Relaxed structures: Ca5Sn2Sb

One point defect at a time was put into Ca5Sn2Sb: Sn-on-Ca antisite (9-fold site); N interstitial; O interstitial. The perfect cell has 32 atoms. Its lattice was held, and the atoms relaxed.

Ca5Sn2Sb (I4/mcm), relaxed in r2SCAN:
{"group": "I4/mcm", "cell": {"a": 8.147, "c": 15.07}, "sites": [["Ca", "4c", 0, 0, 0], ["Ca", "16l", 0.1699, 0.3301, 0.3551], ["Sb", "4a", 0, 0, 0.25], ["Sn", "8h", 0.1265, 0.3735, 0]]}

Ca5Sn2Sb (I4/mcm), relaxed in PBEsol:
{"group": "I4/mcm", "cell": {"a": 8.071, "c": 14.815}, "sites": [["Ca", "4c", 0, 0, 0], ["Ca", "16l", 0.1691, 0.3309, 0.3541], ["Sb", "4a", 0, 0, 0.25], ["Sn", "8h", 0.1272, 0.3728, 0]]}

A neutral Sn-on-Ca antisite (9-fold site) in Ca5Sn2Sb (I4/mcm), 32-atom cell, relaxed in r2SCAN:
32
Lattice="-4.0736 -4.0736 -7.5351 -4.0736 -4.0736 7.5351 -8.1471 8.1471 0" pbc="T T T"
Ca -5.543 -1.47 -5.395
Ca -10.771 1.449 -5.439
Sb -8.153 0.01 -3.802
Sb -12.211 4.068 -3.802
Ca -2.75 -1.41 -2.237
Ca -5.484 1.324 -2.237
Ca -6.705 -2.632 -2.092
Ca -10.707 -1.284 -2.106
Ca -13.504 1.514 -2.106
Ca -9.556 2.665 -2.094
Sn -2.967 1.107 -0.205
Sn -7.165 -5.119 -0.022
Sn -9.192 -3.091 -0.022
Sn -13.217 -0.996 -0.005
Sn -7.112 3.029 -0.014
Sn -9.192 5.108 -0.014
Sn -5.021 -0.948 0.061
Sn -11.162 1.058 0.078
Ca -4.203 -3.944 0.479
Ca -8.017 -0.13 0.479
Ca -2.55 -1.257 2.123
Ca -5.33 1.523 2.123
Ca -10.901 -1.459 2.18
Ca -13.68 1.319 2.18
Ca -9.493 2.727 2.181
Sn -7.329 -3.255 2.356
Sb -8.174 0.291 3.85
Sb -11.93 4.046 3.85
Ca -5.646 -1.572 4.742
Ca -10.832 1.389 5.353
Ca -8.146 0.011 7.312
Ca -12.21 4.075 7.312

A neutral Sn-on-Ca antisite (9-fold site) in Ca5Sn2Sb (I4/mcm), 32-atom cell, relaxed in PBEsol:
32
Lattice="-4.0354 -4.0354 -7.4073 -4.0354 -4.0354 7.4073 -8.0708 8.0708 0" pbc="T T T"
Ca -5.443 -1.408 -5.28
Ca -10.703 1.404 -5.298
Sb -4.02 -4.013 -3.729
Sb -8.048 0.015 -3.729
Ca -2.702 -1.355 -2.202
Ca -5.39 1.333 -2.202
Ca -6.651 -2.616 -2.101
Ca -10.674 -1.271 -2.13
Ca -13.377 1.432 -2.13
Ca -9.466 2.64 -2.098
Sn -7.091 -5.091 -0.072
Sn -9.126 -3.056 -0.072
Sn -2.949 1.086 -0.121
Sn -13.103 -0.997 0.014
Sn -7.048 2.991 -0.016
Sn -9.115 5.058 -0.016
Sn -5.016 -0.98 0.088
Sn -11.054 1.052 0.073
Ca -4.124 -3.954 0.331
Ca -7.99 -0.089 0.331
Ca -2.564 -1.282 2.132
Ca -5.317 1.471 2.132
Sn -7.142 -3.107 2.236
Ca -10.762 -1.421 2.161
Ca -13.527 1.344 2.161
Ca -9.394 2.712 2.188
Sb -8.112 0.193 3.767
Sb -11.913 3.994 3.767
Ca -5.529 -1.493 4.832
Ca -10.735 1.372 5.26
Ca -8.084 0.008 7.269
Ca -12.098 4.022 7.269

A neutral N interstitial in Ca5Sn2Sb (I4/mcm), 32-atom cell, relaxed in r2SCAN:
{"group": "Amm2", "cell": {"a": 11.522, "b": 11.522, "c": 15.07}, "sites": [["Ca", "4c", 0.1722, 0, 0.1059], ["Ca", "4c", 0.1768, 0, 0.3908], ["Ca", "4c", 0.3227, 0, 0.8902], ["Ca", "4c", 0.3514, 0, 0.5948], ["Ca", "4d", 0, 0.1724, 0.887], ["Ca", "4d", 0, 0.1734, 0.6048], ["Ca", "4e", 0.5, 0.1486, 0.4043], ["Ca", "4e", 0.5, 0.1813, 0.1063], ["Ca", "8f", 0.2525, 0.2487, 0.7482], ["N", "2b", 0.5, 0, 0.4997], ["Sb", "8f", 0.2422, 0.2433, 0.9978], ["Sn", "4c", 0.1272, 0, 0.7435], ["Sn", "4c", 0.3743, 0, 0.2407], ["Sn", "4d", 0, 0.1252, 0.2489], ["Sn", "4e", 0.5, 0.1282, 0.7594]]}

A neutral N interstitial in Ca5Sn2Sb (I4/mcm), 32-atom cell, relaxed in PBEsol:
{"group": "Amm2", "cell": {"a": 11.414, "b": 11.414, "c": 14.815}, "sites": [["Ca", "4c", 0.1696, 0, 0.1041], ["Ca", "4c", 0.1776, 0, 0.392], ["Ca", "4c", 0.3242, 0, 0.8927], ["Ca", "4c", 0.3504, 0, 0.595], ["Ca", "4d", 0, 0.1705, 0.8891], ["Ca", "4d", 0, 0.1731, 0.6041], ["Ca", "4e", 0.5, 0.1491, 0.4036], ["Ca", "4e", 0.5, 0.1808, 0.1035], ["Ca", "8f", 0.2522, 0.249, 0.7481], ["N", "2b", 0.5, 0, 0.4995], ["Sb", "8f", 0.2427, 0.2454, 0.9979], ["Sn", "4c", 0.1282, 0, 0.7438], ["Sn", "4c", 0.3736, 0, 0.2393], ["Sn", "4d", 0, 0.126, 0.2498], ["Sn", "4e", 0.5, 0.1289, 0.7597]]}

A neutral O interstitial in Ca5Sn2Sb (I4/mcm), 32-atom cell, relaxed in r2SCAN:
{"group": "Amm2", "cell": {"a": 11.522, "b": 11.522, "c": 15.07}, "sites": [["Ca", "4c", 0.1686, 0, 0.3915], ["Ca", "4c", 0.1718, 0, 0.1041], ["Ca", "4c", 0.3254, 0, 0.8897], ["Ca", "4c", 0.3499, 0, 0.5938], ["Ca", "4d", 0, 0.1704, 0.8893], ["Ca", "4d", 0, 0.1707, 0.6031], ["Ca", "4e", 0.5, 0.1508, 0.4051], ["Ca", "4e", 0.5, 0.1727, 0.1077], ["Ca", "8f", 0.2521, 0.2488, 0.748], ["O", "2b", 0.5, 0, 0.4994], ["Sb", "8f", 0.249, 0.2461, 0.9981], ["Sn", "4c", 0.1274, 0, 0.7443], ["Sn", "4c", 0.373, 0, 0.2462], ["Sn", "4d", 0, 0.1263, 0.247], ["Sn", "4e", 0.5, 0.1281, 0.7546]]}

A neutral O interstitial in Ca5Sn2Sb (I4/mcm), 32-atom cell, relaxed in PBEsol:
{"group": "Amm2", "cell": {"a": 11.414, "b": 11.414, "c": 14.815}, "sites": [["Ca", "4c", 0.1689, 0, 0.3927], ["Ca", "4c", 0.1703, 0, 0.1028], ["Ca", "4c", 0.3267, 0, 0.8917], ["Ca", "4c", 0.3493, 0, 0.5939], ["Ca", "4d", 0, 0.1692, 0.8906], ["Ca", "4d", 0, 0.1704, 0.6023], ["Ca", "4e", 0.5, 0.1512, 0.4049], ["Ca", "4e", 0.5, 0.1718, 0.1053], ["Ca", "8f", 0.2519, 0.249, 0.748], ["O", "2b", 0.5, 0, 0.4994], ["Sb", "8f", 0.2482, 0.2472, 0.998], ["Sn", "4c", 0.1283, 0, 0.7444], ["Sn", "4c", 0.3723, 0, 0.2455], ["Sn", "4d", 0, 0.127, 0.2474], ["Sn", "4e", 0.5, 0.129, 0.7549]]}
